Crystal record: MgAu4S6 (R-3m)

This crystal was built from BeCu4O6 (R-3m; itself made from MgAg4O6 by substitution) by replacing Cu by Au, then replacing O by S, then replacing Be by Mg.

Method
PBE: plane-wave DFT (GPAW), gave the structure
PET-MAD-S 1.6: machine-learned potential, relaxed for itself

Computing times, on virtual CPUs of a shared server
Method | k-points | One run
PBE (GPAW) | 5×5×5 | 2.5 min on 2 CPUs
PET-MAD-S 1.6 | n/a | under 1 s on 1 CPU
One run is the wall time to compute the 11-atom cell from scratch, at fixed geometry with those k-points, plus any analysis of its bands, orbitals and charges, which differs between methods.

A machine-learned potential finds that this structure, once disturbed, distorts and gains at least 25 meV per atom. The density of states is a broadened average over interpolated bands, and can be 20% or more from the value at the Fermi level itself. The formation energy's elemental references include the S8 molecule.

Properties
Property | PBE | PET-MAD-S 1.6
Formation energy (eV/atom) | −0.188 | −0.282
Volume per atom (Å³) | 26.59 | 26.24
Density of states within 0.4 eV of E_F (states/eV per atom) | 0.43 | n/a

It has no band gap in PBE, and the states at the Fermi level are mainly Au d and S p. Local-orbital LDA in the program SIESTA disagrees on the volume per atom, giving 24.20 Å³.

Stability
At 0 K, PET-MAD-S 1.6 finds it unstable, with imaginary vibration at the zone centre (down to 61i cm⁻¹).

Structure
data_MgAu4S6
_symmetry_space_group_name_H-M 'R-3m'
_symmetry_Int_Tables_number 166
_cell_length_a 7.691
_cell_length_b 7.691
_cell_length_c 17.128
_cell_angle_alpha 90
_cell_angle_beta 90
_cell_angle_gamma 120
loop_
_atom_site_label
_atom_site_fract_x
_atom_site_fract_y
_atom_site_fract_z
Mg1 0 0 0.5
S1 0.1843 0.3687 0.0676
Au1 0 0.5 0
Au2 0 0 0